Relaxed structures: Li2MnTa3O8

A uniaxial stress strained Li2MnTa3O8 along [0001]. Positive strain is tensile. Indices refer to the conventional cell of the ordered crystal (R3m). On the cubic axes of the simpler crystal in which Li and Ta aren't told apart, [0001] is of the type <111>. The atoms and the rest of the lattice relaxed, so that the only stress is the imposed one.

Li2MnTa3O8 (R3m), spin-polarized, relaxed in PBE (SIESTA):
{"group": "R3m", "cell": {"a": 6.011, "c": 15.73}, "sites": [["Li", "3a", 0, 0, 0.1238], ["Li", "3a", 0, 0, 0.5], ["Mn", "3a", 0, 0, 0.8751], ["O", "3a", 0, 0, 0.2536], ["O", "3a", 0, 0, 0.7459], ["O", "9b", 0.0232, 0.5116, 0.2586], ["O", "9b", 0.1755, 0.351, 0.0742], ["Ta", "9b", 0.0059, 0.503, 0.0011]]}

Li2MnTa3O8 (R3m), +1% uniaxial strain along [0001], spin-polarized, relaxed in PBEsol (VASP):
{"group": "R3m", "cell": {"a": 5.93, "c": 15.672}, "sites": [["Li", "3a", 0, 0, 0.1248], ["Li", "3a", 0, 0, 0.4979], ["Mn", "3a", 0, 0, 0.8749], ["O", "3a", 0, 0, 0.2562], ["O", "3a", 0, 0, 0.7493], ["O", "9b", 0.0198, 0.5099, 0.2575], ["O", "9b", 0.1752, 0.3503, 0.0738], ["Ta", "9b", 0.1671, 0.3341, 0.3343]]}

Li2MnTa3O8 (R3m), +1% uniaxial strain along [0001], spin-polarized, relaxed in PBE (SIESTA):
{"group": "R3m", "cell": {"a": 5.997, "c": 15.886}, "sites": [["Li", "3a", 0, 0, 0.124], ["Li", "3a", 0, 0, 0.5002], ["Mn", "3a", 0, 0, 0.8744], ["O", "3a", 0, 0, 0.2541], ["O", "3a", 0, 0, 0.7462], ["O", "9b", 0.0223, 0.5111, 0.259], ["O", "9b", 0.1753, 0.3506, 0.0737], ["Ta", "9b", 0.0052, 0.5026, 0.0011]]}

Li2MnTa3O8 (R3m), +2% uniaxial strain along [0001], spin-polarized, relaxed in PBEsol (VASP):
{"group": "R3m", "cell": {"a": 5.917, "c": 15.827}, "sites": [["Li", "3a", 0, 0, 0.5022], ["Li", "3a", 0, 0, 0.8753], ["Mn", "3a", 0, 0, 0.126], ["O", "3a", 0, 0, 0.2508], ["O", "3a", 0, 0, 0.7435], ["O", "9b", 0.0165, 0.5083, 0.2599], ["O", "9b", 0.1759, 0.3519, 0.0752], ["Ta", "9b", 0.0007, 0.5004, 0.9989]]}

Li2MnTa3O8 (R3m), +2% uniaxial strain along [0001], spin-polarized, relaxed in PBE (SIESTA):
{"group": "R3m", "cell": {"a": 5.984, "c": 16.043}, "sites": [["Li", "3a", 0, 0, 0.4999], ["Li", "3a", 0, 0, 0.8759], ["Mn", "3a", 0, 0, 0.1263], ["O", "3a", 0, 0, 0.2535], ["O", "3a", 0, 0, 0.745], ["O", "9b", 0.0171, 0.5085, 0.2602], ["O", "9b", 0.1774, 0.3548, 0.074], ["Ta", "9b", 0.1688, 0.3376, 0.3322]]}

Li2MnTa3O8 (R3m), +3% uniaxial strain along [0001], spin-polarized, relaxed in PBEsol (VASP):
{"group": "R3m", "cell": {"a": 5.904, "c": 15.983}, "sites": [["Li", "3a", 0, 0, 0.1245], ["Li", "3a", 0, 0, 0.4977], ["Mn", "3a", 0, 0, 0.8732], ["O", "3a", 0, 0, 0.257], ["O", "3a", 0, 0, 0.7492], ["O", "9b", 0.0174, 0.5087, 0.2587], ["O", "9b", 0.1748, 0.3495, 0.073], ["Ta", "9b", 0.1671, 0.3342, 0.3344]]}

Li2MnTa3O8 (R3m), +3% uniaxial strain along [0001], spin-polarized, relaxed in PBE (SIESTA):
{"group": "R3m", "cell": {"a": 5.972, "c": 16.2}, "sites": [["Li", "3a", 0, 0, 0.1239], ["Li", "3a", 0, 0, 0.4991], ["Mn", "3a", 0, 0, 0.8734], ["O", "3a", 0, 0, 0.2565], ["O", "3a", 0, 0, 0.7475], ["O", "9b", 0.02, 0.51, 0.2597], ["O", "9b", 0.1753, 0.3506, 0.0724], ["Ta", "9b", 0.0018, 0.5009, 0.0011]]}

Li2MnTa3O8 (R3m), +3% uniaxial strain along [0001], other dimensions held, spin-polarized, relaxed in PBEsol (VASP):
{"group": "R3m", "cell": {"a": 5.944, "c": 15.983}, "sites": [["Li", "3a", 0, 0, 0.1233], ["Li", "3a", 0, 0, 0.4974], ["Mn", "3a", 0, 0, 0.874], ["O", "3a", 0, 0, 0.258], ["O", "3a", 0, 0, 0.7492], ["O", "9b", 0.0178, 0.5089, 0.259], ["O", "9b", 0.1756, 0.3512, 0.0726], ["Ta", "9b", 0.1675, 0.3351, 0.3344]]}

Li2MnTa3O8 (R3m), +3% uniaxial strain along [0001], other dimensions held, spin-polarized, relaxed in PBE (SIESTA):
{"group": "R3m", "cell": {"a": 6.011, "c": 16.2}, "sites": [["Li", "3a", 0, 0, 0.5012], ["Li", "3a", 0, 0, 0.8772], ["Mn", "3a", 0, 0, 0.1258], ["O", "3a", 0, 0, 0.2523], ["O", "3a", 0, 0, 0.7424], ["O", "9b", 0.019, 0.5095, 0.2614], ["O", "9b", 0.1768, 0.3537, 0.0734], ["Ta", "9b", 0.167, 0.3341, 0.3322]]}
